Relaxed structures: Zr6FeSn2

One point defect at a time was put into Zr6FeSn2: Zr interstitial; Sn interstitial. The perfect cell has 27 atoms. Its lattice was held, and the atoms relaxed.

A neutral Zr interstitial in Zr6FeSn2 (P-62m), 27-atom cell, relaxed in r2SCAN:
{"group": "Amm2", "cell": {"a": 10.415, "b": 13.862, "c": 8.003}, "sites": [["Fe", "2b", 0.5, 0, 0.006], ["Fe", "4c", 0.148, 0, 0.9831], ["Sn", "4d", 0, 0.1624, 0.4926], ["Sn", "8f", 0.3368, 0.1605, 0.4949], ["Zr", "2a", 0, 0, 0.238], ["Zr", "2b", 0.5, 0, 0.3357], ["Zr", "2b", 0.5, 0, 0.6817], ["Zr", "4c", 0.1693, 0, 0.6121], ["Zr", "4c", 0.2785, 0, 0.2143], ["Zr", "4d", 0, 0.1275, 0.8722], ["Zr", "4e", 0.5, 0.2033, 0.1922], ["Zr", "8f", 0.1651, 0.2063, 0.1943], ["Zr", "8f", 0.3274, 0.1242, 0.8847]]}

A neutral Zr interstitial in Zr6FeSn2 (P-62m), 27-atom cell, relaxed in PBEsol:
{"group": "Amm2", "cell": {"a": 10.322, "b": 13.701, "c": 7.91}, "sites": [["Fe", "2b", 0.5, 0, 0.0147], ["Fe", "4c", 0.1485, 0, 0.9804], ["Sn", "4d", 0, 0.1621, 0.4909], ["Sn", "8f", 0.3368, 0.1604, 0.4946], ["Zr", "2a", 0, 0, 0.2372], ["Zr", "2b", 0.5, 0, 0.347], ["Zr", "2b", 0.5, 0, 0.6882], ["Zr", "4c", 0.1687, 0, 0.6126], ["Zr", "4c", 0.2802, 0, 0.2145], ["Zr", "4d", 0, 0.1281, 0.8702], ["Zr", "4e", 0.5, 0.2023, 0.1908], ["Zr", "8f", 0.1654, 0.2063, 0.1924], ["Zr", "8f", 0.3268, 0.1253, 0.884]]}

A neutral Sn interstitial in Zr6FeSn2 (P-62m), 27-atom cell, relaxed in r2SCAN:
28
Lattice="8.0034 0 0 -4.0017 6.9311 0 0 0 10.4152" pbc="T T T"
Fe 0.057 0 0.136
Zr 4.848 0 0.117
Zr 1.646 2.684 0.073
Zr -2.356 4.247 0.073
Zr -0.9 1.694 1.749
Zr 3.101 5.237 1.749
Zr 2.065 0 1.769
Sn 4.111 2.376 1.77
Sn 0.109 4.555 1.77
Zr 4.924 0 3.315
Fe 0.159 0 3.375
Zr 1.752 2.72 3.513
Zr -2.25 4.211 3.513
Zr -0.761 1.816 4.923
Zr 3.241 5.115 4.923
Zr 2.21 0 5.024
Sn 4.205 2.254 5.295
Sn 0.203 4.677 5.295
Fe 5.727 0 5.706
Sn 0.107 0 6.909
Zr 1.699 2.663 6.966
Zr -2.303 4.268 6.966
Zr 4.37 0 7.402
Sn 4.047 2.482 8.787
Sn 0.045 4.45 8.787
Zr 6.993 1.662 8.907
Zr 2.991 5.269 8.907
Zr 1.98 0 8.999

A neutral Sn interstitial in Zr6FeSn2 (P-62m), 27-atom cell, relaxed in PBEsol:
28
Lattice="7.9102 0 0 -3.9551 6.8504 0 0 0 10.3216" pbc="T T T"
Fe 0.033 0 0.133
Zr 4.793 0 0.12
Zr 1.616 2.642 0.081
Zr -2.339 4.208 0.081
Zr 2.048 0 1.748
Zr -0.896 1.684 1.732
Zr 3.059 5.167 1.732
Sn 4.06 2.346 1.751
Sn 0.105 4.504 1.751
Fe 0.167 0 3.335
Zr 4.881 0 3.28
Zr 1.733 2.691 3.473
Zr -2.222 4.16 3.473
Zr -0.742 1.8 4.872
Zr 3.213 5.051 4.872
Zr 2.201 0 4.971
Sn 4.164 2.229 5.253
Sn 0.209 4.621 5.253
Fe 5.669 0 5.675
Sn 0.128 0 6.848
Zr 1.684 2.633 6.905
Zr -2.272 4.218 6.905
Zr 4.294 0 7.35
Sn 3.995 2.461 8.714
Sn 0.04 4.389 8.714
Zr 6.892 1.645 8.813
Zr 2.937 5.206 8.813
Zr 1.966 0 8.93
